Crystal record: Zr2NiAsP (P63/mmc)

The starting structure is a calculated one, made by putting other elements into a structure from the Materials Project or the Crystallography Open Database and relaxing it with the learned potential PET-OMat.

Our DFT code relaxed the cell in r2SCAN, with our DFT code's soft PAW datasets, plane waves to 500 eV, Gaussian smearing of 0.1 eV. A copy was also relaxed with PBEsol (our DFT code) and the machine-learned potential PET-OMat-S.

Computing times, on virtual CPUs of a shared AMD EPYC server
Method | k-points | One run
r2SCAN (our DFT code) | 9×9×2 | 42 s on 1 CPU
r2SCAN (VASP) | 9×9×2 | not given
PBEsol (our DFT code) | 9×9×2 | 19 s on 1 CPU
r2SCAN+rVV10 (our DFT code) | 9×9×2 | 24 s on 1 CPU
HSE06 (our DFT code) | 9×9×2 | 42 s on 4 CPUs
HSE12 (our DFT code) | 9×9×2 | 49 s on 4 CPUs
PET-OMat-S | n/a | under 1 s on 1 CPU
PBEsol+DMFT (w2dynamics) | 10×10×2 | not given
One run is the wall time to compute the 10-atom cell from scratch, at fixed geometry with those k-points, plus any analysis of its bands, orbitals and charges, which differs between methods. DMFT's k-points and times are for primitive cells, which can have fewer atoms, and one run covers its bands and all the iterations of its loop.

The properties listed below are for a state with no moment on Ni. The formation energy's elemental references include orthorhombic P. The density of states is a broadened average over interpolated bands, and can be 20% or more from the value at the Fermi level itself.

The crystal is hexagonal (P63/mmc). Its primitive cell in POSCAR format:
Zr2NiAsP
1.0
3.793 0 0
-1.8965 3.2848 0
0 0 13.4248
P Ni As Zr
2 2 2 4
Direct
0.3333 0.6667 0.25
0.6667 0.3333 0.75
0 0 0.25
0 0 0.75
0 0 0
0 0 0.5
0.3333 0.6667 0.6163
0.6667 0.3333 0.3837
0.6667 0.3333 0.1163
0.3333 0.6667 0.8837

Property | Method and value
Formation energy (eV/atom) | r2SCAN gives −1.306, PBEsol gives −1.269, PET-OMat-S gives −1.166
Volume per atom (Å³) | r2SCAN gives 16.73, PBEsol gives 16.31, PET-OMat-S gives 17.03
Bulk modulus (GPa) | PBEsol gives 163, PET-OMat-S gives 146
Density of states at E_F (states/eV per atom) | r2SCAN gives 0.19, PBEsol gives 0.18
Shear modulus (GPa) | PBEsol gives 85, PET-OMat-S gives 74

It has no band gap in r2SCAN, and the states at the Fermi level are mainly Zr d. It has none in HSE06 or HSE12 either. Dynamical mean-field theory (PBEsol+DMFT in w2dynamics; U = 8.5 eV and J = 0.93 eV on Ni d; a static U of 2 eV on As p and 2 eV on P p) describes the paramagnet at 600 K. Such results depend on U and J, and some true Mott insulators stay metals. The paramagnet is a Fermi liquid. It has a mass enhancement of 1.0 and no large unscreened d moment.

At 0 K, PBEsol finds no imaginary vibration at the zone centre.